Relaxed structures: BaSrHf2O6

A uniaxial stress strained BaSrHf2O6 along [001]. Positive strain is tensile. The atoms and the rest of the lattice relaxed, so that the only stress is the imposed one.

BaSrHf2O6 (P4/mmm), unstable to distortion according to a learned potential, relaxed in r2SCAN (VASP):
{"group": "P4/mmm", "cell": {"a": 4.134, "c": 8.268}, "sites": [["Ba", "1b", 0, 0, 0.5], ["Hf", "2h", 0.5, 0.5, 0.2467], ["O", "1c", 0.5, 0.5, 0], ["O", "1d", 0.5, 0.5, 0.5], ["O", "4i", 0, 0.5, 0.2437], ["Sr", "1a", 0, 0, 0]]}

BaSrHf2O6 (P4/mmm), unstable to distortion according to a learned potential, relaxed in SCAN (VASP):
{"group": "P4/mmm", "cell": {"a": 4.122, "c": 8.244}, "sites": [["Ba", "1b", 0, 0, 0.5], ["Hf", "2h", 0.5, 0.5, 0.2465], ["O", "1c", 0.5, 0.5, 0], ["O", "1d", 0.5, 0.5, 0.5], ["O", "4i", 0, 0.5, 0.2434], ["Sr", "1a", 0, 0, 0]]}

BaSrHf2O6 (P4/mmm), -1% uniaxial strain along [001], relaxed in r2SCAN (VASP):
{"group": "P4/mmm", "cell": {"a": 4.142, "c": 8.186}, "sites": [["Ba", "1b", 0, 0, 0.5], ["Hf", "2h", 0.5, 0.5, 0.2469], ["O", "1c", 0.5, 0.5, 0], ["O", "1d", 0.5, 0.5, 0.5], ["O", "4i", 0, 0.5, 0.2437], ["Sr", "1a", 0, 0, 0]]}

BaSrHf2O6 (P4/mmm), -1% uniaxial strain along [001], relaxed in PBE (VASP):
{"group": "P4/mmm", "cell": {"a": 4.174, "c": 8.248}, "sites": [["Ba", "1b", 0, 0, 0.5], ["Hf", "2h", 0.5, 0.5, 0.2471], ["O", "1c", 0.5, 0.5, 0], ["O", "1d", 0.5, 0.5, 0.5], ["O", "4i", 0, 0.5, 0.2441], ["Sr", "1a", 0, 0, 0]]}

BaSrHf2O6 (P4/mmm), -1% uniaxial strain along [001], relaxed in SCAN (VASP):
{"group": "P4/mmm", "cell": {"a": 4.13, "c": 8.162}, "sites": [["Ba", "1b", 0, 0, 0.5], ["Hf", "2h", 0.5, 0.5, 0.2467], ["O", "1c", 0.5, 0.5, 0], ["O", "1d", 0.5, 0.5, 0.5], ["O", "4i", 0, 0.5, 0.2434], ["Sr", "1a", 0, 0, 0]]}

BaSrHf2O6 (P4/mmm), -0.5% uniaxial strain along [001], relaxed in r2SCAN (VASP):
{"group": "P4/mmm", "cell": {"a": 4.138, "c": 8.227}, "sites": [["Ba", "1b", 0, 0, 0.5], ["Hf", "2h", 0.5, 0.5, 0.2468], ["O", "1c", 0.5, 0.5, 0], ["O", "1d", 0.5, 0.5, 0.5], ["O", "4i", 0, 0.5, 0.2437], ["Sr", "1a", 0, 0, 0]]}

BaSrHf2O6 (P4/mmm), -0.5% uniaxial strain along [001], relaxed in PBE (VASP):
{"group": "P4/mmm", "cell": {"a": 4.17, "c": 8.289}, "sites": [["Ba", "1b", 0, 0, 0.5], ["Hf", "2h", 0.5, 0.5, 0.247], ["O", "1c", 0.5, 0.5, 0], ["O", "1d", 0.5, 0.5, 0.5], ["O", "4i", 0, 0.5, 0.2441], ["Sr", "1a", 0, 0, 0]]}

BaSrHf2O6 (P4/mmm), -0.5% uniaxial strain along [001], relaxed in SCAN (VASP):
{"group": "P4/mmm", "cell": {"a": 4.126, "c": 8.203}, "sites": [["Ba", "1b", 0, 0, 0.5], ["Hf", "2h", 0.5, 0.5, 0.2466], ["O", "1c", 0.5, 0.5, 0], ["O", "1d", 0.5, 0.5, 0.5], ["O", "4i", 0, 0.5, 0.2434], ["Sr", "1a", 0, 0, 0]]}

BaSrHf2O6 (P4/mmm), +0.5% uniaxial strain along [001], relaxed in r2SCAN (VASP):
{"group": "P4/mmm", "cell": {"a": 4.13, "c": 8.31}, "sites": [["Ba", "1b", 0, 0, 0.5], ["Hf", "2h", 0.5, 0.5, 0.2466], ["O", "1c", 0.5, 0.5, 0], ["O", "1d", 0.5, 0.5, 0.5], ["O", "4i", 0, 0.5, 0.2436], ["Sr", "1a", 0, 0, 0]]}

BaSrHf2O6 (P4/mmm), +0.5% uniaxial strain along [001], relaxed in PBE (VASP):
{"group": "P4/mmm", "cell": {"a": 4.162, "c": 8.373}, "sites": [["Ba", "1b", 0, 0, 0.5], ["Hf", "2h", 0.5, 0.5, 0.2468], ["O", "1c", 0.5, 0.5, 0], ["O", "1d", 0.5, 0.5, 0.5], ["O", "4i", 0, 0.5, 0.244], ["Sr", "1a", 0, 0, 0]]}

BaSrHf2O6 (P4/mmm), +0.5% uniaxial strain along [001], relaxed in SCAN (VASP):
{"group": "P4/mmm", "cell": {"a": 4.118, "c": 8.285}, "sites": [["Ba", "1b", 0, 0, 0.5], ["Hf", "2h", 0.5, 0.5, 0.2464], ["O", "1c", 0.5, 0.5, 0], ["O", "1d", 0.5, 0.5, 0.5], ["O", "4i", 0, 0.5, 0.2433], ["Sr", "1a", 0, 0, 0]]}

BaSrHf2O6 (P4/mmm), +1% uniaxial strain along [001], relaxed in r2SCAN (VASP):
{"group": "P4/mmm", "cell": {"a": 4.127, "c": 8.351}, "sites": [["Ba", "1b", 0, 0, 0.5], ["Hf", "2h", 0.5, 0.5, 0.2465], ["O", "1c", 0.5, 0.5, 0], ["O", "1d", 0.5, 0.5, 0.5], ["O", "4i", 0, 0.5, 0.2436], ["Sr", "1a", 0, 0, 0]]}

BaSrHf2O6 (P4/mmm), +1% uniaxial strain along [001], relaxed in PBE (VASP):
{"group": "P4/mmm", "cell": {"a": 4.158, "c": 8.414}, "sites": [["Ba", "1b", 0, 0, 0.5], ["Hf", "2h", 0.5, 0.5, 0.2467], ["O", "1c", 0.5, 0.5, 0], ["O", "1d", 0.5, 0.5, 0.5], ["O", "4i", 0, 0.5, 0.244], ["Sr", "1a", 0, 0, 0]]}

BaSrHf2O6 (P4/mmm), +1% uniaxial strain along [001], relaxed in SCAN (VASP):
{"group": "P4/mmm", "cell": {"a": 4.114, "c": 8.326}, "sites": [["Ba", "1b", 0, 0, 0.5], ["Hf", "2h", 0.5, 0.5, 0.2463], ["O", "1c", 0.5, 0.5, 0], ["O", "1d", 0.5, 0.5, 0.5], ["O", "4i", 0, 0.5, 0.2433], ["Sr", "1a", 0, 0, 0]]}

BaSrHf2O6 (P4/mmm), +1% uniaxial strain along [001], other dimensions held, relaxed in r2SCAN (VASP):
{"group": "P4/mmm", "cell": {"a": 4.134, "c": 8.351}, "sites": [["Ba", "1b", 0, 0, 0.5], ["Hf", "2h", 0.5, 0.5, 0.2465], ["O", "1c", 0.5, 0.5, 0], ["O", "1d", 0.5, 0.5, 0.5], ["O", "4i", 0, 0.5, 0.2436], ["Sr", "1a", 0, 0, 0]]}

BaSrHf2O6 (P4/mmm), +1% uniaxial strain along [001], other dimensions held, relaxed in PBE (VASP):
{"group": "P4/mmm", "cell": {"a": 4.166, "c": 8.414}, "sites": [["Ba", "1b", 0, 0, 0.5], ["Hf", "2h", 0.5, 0.5, 0.2467], ["O", "1c", 0.5, 0.5, 0], ["O", "1d", 0.5, 0.5, 0.5], ["O", "4i", 0, 0.5, 0.244], ["Sr", "1a", 0, 0, 0]]}

BaSrHf2O6 (P4/mmm), +1% uniaxial strain along [001], other dimensions held, relaxed in SCAN (VASP):
{"group": "P4/mmm", "cell": {"a": 4.122, "c": 8.326}, "sites": [["Ba", "1b", 0, 0, 0.5], ["Hf", "2h", 0.5, 0.5, 0.2463], ["O", "1c", 0.5, 0.5, 0], ["O", "1d", 0.5, 0.5, 0.5], ["O", "4i", 0, 0.5, 0.2434], ["Sr", "1a", 0, 0, 0]]}
